Relaxed structures: Al2O3

Superlattices of Al2O3 and Ga2O3 were built with (001) interfaces. Each has n planes of Al and then n of Ga, and n was varied. Each stands free: its atoms and lattice relaxed, so the two kinds of layer share one in-plane lattice. The two pure crystals are given unstrained, in the same structure.

Al2O3 (Cmc21), relaxed in PBEsol (VASP):
{"group": "Cmc2_1", "cell": {"a": 9.72, "b": 5.531, "c": 4.942}, "sites": [["Al", "8b", 0.1679, 0.1605, 0.4313], ["O", "4a", 0, 0.2181, 0.4904], ["O", "8b", 0.2216, 0.1196, 0.0873]]}

AlGaO3 (Cm), 1 + 1 superlattice, relaxed in PBEsol (VASP):
{"group": "Cm", "cell": {"a": 5.61, "b": 9.831, "c": 5.008, "beta": 90.16}, "sites": [["Al", "4b", 0.1656, 0.1663, 0.9322], ["Ga", "4b", 0.3426, 0.3352, 0.4252], ["O", "2a", 0.1952, 0, 0.0124], ["O", "2a", 0.2356, 0.5, 0.499], ["O", "4b", 0.1351, 0.2099, 0.5879], ["O", "4b", 0.3912, 0.2725, 0.0767]]}

AlGaO3 (Cm), 2 + 2 superlattice, relaxed in PBEsol (VASP):
{"group": "Cm", "cell": {"a": 5.593, "b": 9.823, "c": 10.02, "beta": 90.06}, "sites": [["Al", "4b", 0.1587, 0.166, 0.7185], ["Al", "4b", 0.3404, 0.3331, 0.961], ["Ga", "4b", 0.1687, 0.1645, 0.2096], ["Ga", "4b", 0.3314, 0.3365, 0.4676], ["O", "2a", 0.2057, 0, 0.7562], ["O", "2a", 0.2334, 0.5, 0.5165], ["O", "2a", 0.2718, 0, 0.2507], ["O", "2a", 0.2949, 0.5, 0.9948], ["O", "4b", 0.1176, 0.2245, 0.0349], ["O", "4b", 0.1265, 0.2092, 0.5462], ["O", "4b", 0.3752, 0.2913, 0.2891], ["O", "4b", 0.3786, 0.2775, 0.7917]]}

Ga2O3 (Cmc21), relaxed in PBEsol (VASP):
{"group": "Cmc2_1", "cell": {"a": 9.963, "b": 5.686, "c": 5.082}, "sites": [["Ga", "8b", 0.1632, 0.1653, 0.4241], ["O", "4a", 0, 0.2435, 0.5304], ["O", "8b", 0.2129, 0.1255, 0.0746]]}
